Relaxed structures: GaAl2P2Sb

In GaAl2P2Sb, one Al atom in 10 was replaced by Zn, In or Sn. All runs used one cell of 30 atoms, in which the atoms and the lattice relaxed.

GaAl2P2Sb (I-4m2), relaxed in r2SCAN+D3(BJ)-ATM:
{"group": "I-4m2", "cell": {"a": 4.01, "c": 17.097}, "sites": [["Al", "4e", 0, 0, 0.3463], ["Ga", "2a", 0, 0, 0], ["P", "4f", 0, 0.5, 0.5772], ["Sb", "2c", 0, 0.5, 0.25]]}

GaAl2P2Sb (I-4m2), relaxed in HSE06:
{"group": "I-4m2", "cell": {"a": 4.025, "c": 17.155}, "sites": [["Al", "4e", 0, 0, 0.346], ["Ga", "2a", 0, 0, 0], ["P", "4f", 0, 0.5, 0.5774], ["Sb", "2c", 0, 0.5, 0.25]]}

Zn substituting for Al in GaAl2P2Sb (I-4m2), 1 in 10, spin-polarized, relaxed in r2SCAN:
30
Lattice="-8.0678 -3.94 0 -4.0335 7.8791 0 6.0506 -1.9696 -8.6985" pbc="T T T"
Ga 2.017 -1.97 -8.694
Ga -2.003 1.946 -8.691
Ga 2.003 1.994 -8.691
P -4.027 -1.965 -7.384
P 0.001 -1.974 -7.369
P 4.032 -1.965 -7.369
P -4.041 1.964 -7.384
P 0 1.97 -7.356
Al -4.04 -3.931 -6.032
Al -4.034 0 -6.033
Al 0.005 -0.002 -6.022
Al -4.028 3.931 -6.032
Al -0.005 3.942 -6.022
Sb 2.019 -0.092 -4.382
Sb -6.049 -0.041 -4.367
Sb -2.019 0.041 -4.367
Sb -6.051 3.939 -4.376
Sb -2.019 4.032 -4.382
Al -6.057 -2.038 -2.651
Al -2.011 2.037 -2.651
Al -2.021 -1.958 -2.643
Al -6.046 1.958 -2.643
Zn -2.017 5.909 -2.528
P -8.044 1.968 -1.351
P -4.057 5.91 -1.351
P -8.068 -1.97 -1.349
P -4.044 -1.982 -1.35
P -4.023 1.982 -1.35
Ga -8.048 0.019 -0.003
Ga -4.053 7.86 -0.003

Zn substituting for Al in GaAl2P2Sb (I-4m2), 1 in 10, spin-polarized, relaxed in PBEsol:
30
Lattice="-8.0423 -3.9189 0 -4.023 7.8416 0 6.0326 -1.9614 -8.6911" pbc="T T T"
Ga 2.011 -1.961 -8.686
Ga -1.996 1.936 -8.682
Ga 1.995 1.984 -8.682
P -4.014 -1.955 -7.386
P 0.003 -1.965 -7.367
P 4.02 -1.956 -7.367
P -4.029 1.956 -7.386
P 0 1.96 -7.354
Al -4.031 -3.909 -6.028
Al -4.022 0.001 -6.032
Al 0.009 -0.003 -6.017
Al -4.012 3.911 -6.028
Al -0.009 3.923 -6.017
Sb 2.013 -0.112 -4.372
Sb -6.031 -0.044 -4.366
Sb -2.012 0.045 -4.366
Sb -6.033 3.922 -4.376
Sb -2.014 4.032 -4.372
Al -6.038 -2.034 -2.648
Al -2.015 -1.947 -2.638
Al -6.028 1.948 -2.638
Al -2.005 2.035 -2.648
Zn -2.012 5.881 -2.51
P -8.026 1.961 -1.351
P -4.04 5.882 -1.351
P -8.043 -1.959 -1.346
P -4.031 -1.972 -1.346
P -4.012 1.973 -1.346
Ga -8.022 0.02 -0.002
Ga -4.044 7.824 -0.002

Zn substituting for Al in GaAl2P2Sb (I-4m2), 1 in 10, spin-polarized, relaxed in r2SCAN+D3(BJ)-ATM:
30
Lattice="-8.0377 -3.9236 0 -4.0186 7.8467 0 6.0282 -1.9615 -8.6701" pbc="T T T"
Ga 2.009 -1.962 -8.665
Ga -1.995 1.938 -8.662
Ga 1.995 1.986 -8.662
P -4.012 -1.957 -7.362
P -4.026 1.956 -7.362
P 0.001 -1.966 -7.346
P 4.017 -1.957 -7.346
P 0 1.962 -7.332
Al -4.025 -3.914 -6.013
Al -4.019 0 -6.014
Al 0.005 -0.003 -6.003
Al -4.013 3.914 -6.013
Al -0.005 3.926 -6.003
Sb 2.012 -0.095 -4.367
Sb -6.026 -0.043 -4.353
Sb -2.012 0.043 -4.353
Sb -6.028 3.923 -4.362
Sb -2.011 4.019 -4.367
Al -6.034 -2.032 -2.641
Al -2.014 -1.949 -2.635
Al -6.023 1.949 -2.635
Al -2.003 2.032 -2.641
Zn -2.009 5.885 -2.516
P -8.038 -1.962 -1.345
P -4.029 -1.974 -1.345
P -8.014 1.961 -1.347
P -4.009 1.974 -1.345
P -4.042 5.886 -1.347
Ga -8.018 0.018 -0.003
Ga -4.038 7.828 -0.003

Zn substituting for Al in GaAl2P2Sb (I-4m2), 1 in 10, spin-polarized, relaxed in HSE06:
30
Lattice="-8.0704 -3.935 0 -4.0362 7.8721 0 6.0533 -1.9686 -8.7135" pbc="T T T"
Ga 2.018 -1.968 -8.708
Ga -2.002 1.946 -8.703
Ga 2.001 1.99 -8.703
P -4.026 -1.961 -7.396
P 0.003 -1.974 -7.377
P 4.033 -1.962 -7.377
P -4.044 1.962 -7.396
P 0 1.968 -7.364
Al -4.04 -3.923 -6.041
Al -4.035 0 -6.041
Al 0.003 -0.003 -6.031
Al -4.03 3.924 -6.041
Al -0.004 3.938 -6.031
Sb 2.019 -0.089 -4.398
Sb -6.051 -0.038 -4.377
Sb -2.02 0.039 -4.377
Sb -6.054 3.936 -4.386
Sb -2.02 4.024 -4.398
Al -6.061 -2.035 -2.66
Al -2.01 2.036 -2.66
Al -2.028 -1.958 -2.648
Al -6.043 1.958 -2.648
Zn -2.018 5.904 -2.529
P -8.071 -1.967 -1.356
P -4.05 -1.979 -1.356
P -4.021 1.98 -1.356
P -8.034 1.969 -1.35
P -4.073 5.904 -1.35
Ga -8.047 0.019 -0.001
Ga -4.06 7.854 -0.001

In substituting for Al in GaAl2P2Sb (I-4m2), 1 in 10, relaxed in r2SCAN:
30
Lattice="-8.0927 -4.0384 0 -4.0464 8.0768 0 6.0696 -2.0192 -8.6189" pbc="T T T"
Ga -1.998 -2.017 -8.608
Ga 2.023 -2.019 -8.612
Ga 6.045 -2.021 -8.608
Ga -2.015 2.03 -8.602
Ga 2.015 2.008 -8.602
P -4.031 -2.002 -7.304
P 0.01 -2.03 -7.275
P 4.036 -2.008 -7.275
P -4.061 2.002 -7.304
P 0 2.019 -7.281
Al -4.029 -4.015 -5.986
Al -4.046 0 -5.961
Al -0.027 0 -5.977
Al -4.064 4.015 -5.986
Al 0.027 4.038 -5.977
Sb 2.021 0.122 -4.392
Sb -2.021 3.917 -4.392
Sb -6.065 0.029 -4.299
Sb -2.027 -0.029 -4.299
Sb -6.07 4.038 -4.31
In -2.023 6.058 -2.692
Al -6.086 -1.989 -2.644
Al -2.071 -2.036 -2.64
Al -6.022 2.036 -2.64
Al -2.007 1.989 -2.644
P -8.093 -2.019 -1.323
P -4.077 -2.019 -1.324
P -7.984 2.026 -1.273
P -4.015 2.019 -1.324
P -4.155 6.051 -1.273

In substituting for Al in GaAl2P2Sb (I-4m2), 1 in 10, relaxed in PBEsol:
30
Lattice="-8.0679 -4.0266 0 -4.0339 8.0532 0 6.0509 -2.0133 -8.5976" pbc="T T T"
Ga -1.993 -2.01 -8.587
Ga 2.017 -2.013 -8.59
Ga 6.027 -2.017 -8.587
Ga -2.011 2.024 -8.581
Ga 2.011 2.002 -8.581
P -4.019 -1.996 -7.289
P 0.01 -2.024 -7.262
P 4.024 -2.003 -7.262
P -4.049 1.996 -7.289
P 0 2.013 -7.269
Al -4.015 -4.004 -5.975
Al -0.029 0 -5.967
Al -4.053 4.004 -5.975
Al 0.029 4.026 -5.967
Al -4.034 0 -5.948
Sb 2.014 0.125 -4.381
Sb -2.014 3.901 -4.381
Sb -6.047 0.03 -4.287
Sb -2.021 -0.03 -4.287
Sb -6.051 4.027 -4.299
In -2.017 6.04 -2.69
Al -6.068 -1.982 -2.632
Al -2.064 -2.031 -2.629
Al -6.004 2.031 -2.629
Al -2 1.982 -2.632
P -8.068 -2.013 -1.313
P -4.065 -2.013 -1.315
P -7.966 2.021 -1.27
P -4.003 2.013 -1.315
P -4.136 6.032 -1.27

In substituting for Al in GaAl2P2Sb (I-4m2), 1 in 10, relaxed in r2SCAN+D3(BJ)-ATM:
30
Lattice="-8.0625 -4.0233 0 -4.0313 8.0467 0 6.0469 -2.0117 -8.5876" pbc="T T T"
Ga -1.991 -2.01 -8.577
Ga 2.016 -2.012 -8.581
Ga 6.022 -2.014 -8.577
Ga -2.008 2.023 -8.571
Ga 2.008 2 -8.571
P -4.016 -1.995 -7.278
P -4.046 1.995 -7.278
P 0 2.012 -7.256
P 0.01 -2.023 -7.25
P 4.021 -2 -7.25
Al -4.013 -4 -5.966
Al -0.028 0 -5.957
Al -4.049 4 -5.966
Al 0.028 4.023 -5.957
Al -4.031 0 -5.941
Sb 2.013 0.122 -4.377
Sb -2.013 3.901 -4.377
Sb -6.043 0.029 -4.283
Sb -2.02 -0.029 -4.283
Sb -6.047 4.023 -4.294
In -2.016 6.035 -2.682
Al -6.063 -1.982 -2.633
Al -2.064 -2.029 -2.63
Al -5.999 2.029 -2.63
Al -1.999 1.982 -2.633
P -8.063 -2.012 -1.317
P -4.063 -2.012 -1.318
P -7.954 2.019 -1.267
P -4 2.012 -1.318
P -4.14 6.028 -1.267

In substituting for Al in GaAl2P2Sb (I-4m2), 1 in 10, relaxed in HSE06:
30
Lattice="-8.0921 -4.0385 0 -4.0461 8.0771 0 6.0691 -2.0193 -8.6176" pbc="T T T"
Ga -1.998 -2.018 -8.606
Ga 2.023 -2.019 -8.611
Ga 6.044 -2.021 -8.606
Ga -2.015 2.03 -8.601
Ga 2.015 2.008 -8.601
P -4.031 -2.003 -7.298
P 0.01 -2.031 -7.271
P 4.036 -2.008 -7.271
P -4.061 2.003 -7.298
P 0 2.019 -7.277
Al -4.028 -4.015 -5.981
Al -4.046 0 -5.957
Al -0.027 0 -5.973
Al -4.064 4.015 -5.981
Al 0.027 4.038 -5.973
Sb 2.02 0.12 -4.39
Sb -2.02 3.918 -4.39
Sb -6.065 0.029 -4.299
Sb -2.027 -0.029 -4.299
Sb -6.069 4.039 -4.308
In -2.023 6.058 -2.695
Al -6.085 -1.989 -2.648
Al -2.07 -2.036 -2.643
Al -6.022 2.036 -2.643
Al -2.007 1.989 -2.648
P -8.092 -2.019 -1.327
P -4.077 -2.019 -1.328
P -7.985 2.026 -1.277
P -4.015 2.019 -1.328
P -4.153 6.051 -1.277

Sn substituting for Al in GaAl2P2Sb (I-4m2), 1 in 10, relaxed in r2SCAN:
30
Lattice="-8.2046 -4.0208 0 -4.112 8.0607 0 6.1583 -2.0199 -8.5472" pbc="T T T"
Ga -2.009 -2.017 -8.527
Ga 2.054 -2.016 -8.544
Ga 6.117 -2.016 -8.527
Ga -2.031 2.033 -8.52
Ga 2.027 1.995 -8.52
P -4.088 -1.988 -7.269
P -4.121 1.996 -7.269
P 0.021 -2.026 -7.228
P 4.087 -2.006 -7.228
P -0.002 2.014 -7.213
Al -4.08 -4.005 -5.947
Al -4.104 0.004 -5.925
Al -0.038 -0.014 -5.924
Al -4.128 4.013 -5.947
Al 0.034 4.043 -5.924
Sb 2.048 0.11 -4.358
Sb -2.052 3.919 -4.358
Sb -6.142 0.018 -4.279
Sb -2.067 -0.011 -4.279
Sb -6.16 4.034 -4.296
Al -6.186 -1.982 -2.597
Al -2.162 -2.025 -2.625
Al -6.047 2.033 -2.625
Al -2.022 1.989 -2.597
Sn -2.058 6.045 -2.57
P -8.207 -2.007 -1.316
P -4.164 -2.013 -1.321
P -7.988 2.028 -1.26
P -4.045 2.02 -1.321
P -4.332 6.041 -1.26

Sn substituting for Al in GaAl2P2Sb (I-4m2), 1 in 10, relaxed in PBEsol:
30
Lattice="-8.1329 -4.0328 0 -4.0752 8.083 0 6.104 -2.0251 -8.5196" pbc="T T T"
Ga -2.014 -2.029 -8.497
Ga 2.036 -2.022 -8.512
Ga 6.086 -2.014 -8.497
Ga -2.029 2.047 -8.497
Ga 2.026 1.993 -8.497
P -4.057 -2.001 -7.226
P 0.012 -2.026 -7.208
P 4.06 -2.018 -7.208
P -4.079 2.008 -7.226
P -0.002 2.02 -7.21
Al -4.03 -4.025 -5.938
Al -4.068 0.003 -5.908
Al -0.045 -0.006 -5.93
Al -4.107 4.032 -5.938
Al 0.042 4.046 -5.93
Sb 2.03 0.153 -4.351
Sb -2.034 3.887 -4.351
Sb -6.093 0.018 -4.258
Sb -2.043 -0.011 -4.258
Sb -6.106 4.045 -4.261
Al -6.117 -1.971 -2.567
Al -2.102 -2.026 -2.609
Al -6.035 2.033 -2.609
Al -2.019 1.978 -2.567
Sn -2.039 6.061 -2.647
P -8.135 -2.013 -1.295
P -4.097 -2.011 -1.298
P -4.039 2.018 -1.298
P -8.001 2.032 -1.25
P -4.211 6.058 -1.25

Sn substituting for Al in GaAl2P2Sb (I-4m2), 1 in 10, relaxed in r2SCAN+D3(BJ)-ATM:
30
Lattice="-8.1739 -4.0095 0 -4.092 8.0287 0 6.133 -2.0096 -8.5151" pbc="T T T"
Ga -2.002 -2.009 -8.496
Ga 2.045 -2.008 -8.514
Ga 6.092 -2.006 -8.496
Ga -2.021 2.025 -8.488
Ga 2.019 1.989 -8.488
P -4.072 -1.982 -7.243
P 0.02 -2.019 -7.202
P 4.07 -1.997 -7.202
P -4.104 1.986 -7.243
P -0.001 2.007 -7.184
Al -4.067 -3.991 -5.927
Al -4.088 0.002 -5.904
Al -0.038 -0.016 -5.902
Al -4.109 3.995 -5.927
Al 0.036 4.029 -5.902
Sb -6.117 0.015 -4.262
Sb -2.058 -0.011 -4.262
Sb 2.04 0.108 -4.341
Sb -2.042 3.905 -4.341
Sb -6.134 4.016 -4.283
Al -6.164 -1.979 -2.587
Al -2.156 -2.019 -2.616
Al -6.019 2.023 -2.616
Al -2.012 1.983 -2.587
Sn -2.047 6.021 -2.554
P -8.175 -2.003 -1.31
P -4.149 -2.008 -1.315
P -7.952 2.018 -1.254
P -4.027 2.012 -1.315
P -4.316 6.015 -1.254

Sn substituting for Al in GaAl2P2Sb (I-4m2), 1 in 10, relaxed in HSE06:
30
Lattice="-8.203 -4.0199 0 -4.1068 8.0498 0 6.1549 -2.015 -8.5567" pbc="T T T"
Ga 2.052 -2.013 -8.555
Ga -2.01 -2.012 -8.537
Ga 6.115 -2.013 -8.537
Ga -2.031 2.031 -8.528
Ga 2.029 1.993 -8.528
P -4.086 -1.988 -7.27
P -4.119 1.992 -7.27
P 0.02 -2.022 -7.234
P 4.085 -2.004 -7.234
P -0.001 2.012 -7.217
Al -4.079 -4.004 -5.949
Al -4.103 0.002 -5.923
Al -0.038 -0.014 -5.926
Al -4.126 4.008 -5.949
Al 0.036 4.038 -5.926
Sb 2.048 0.111 -4.365
Sb -2.05 3.913 -4.365
Sb -6.14 0.015 -4.281
Sb -2.065 -0.011 -4.281
Sb -6.156 4.027 -4.3
Al -6.186 -1.984 -2.603
Al -2.162 -2.024 -2.63
Al -6.043 2.028 -2.63
Al -2.02 1.988 -2.603
Sn -2.054 6.037 -2.586
P -8.204 -2.008 -1.32
P -4.164 -2.013 -1.326
P -7.994 2.024 -1.272
P -4.042 2.017 -1.326
P -4.318 6.03 -1.272
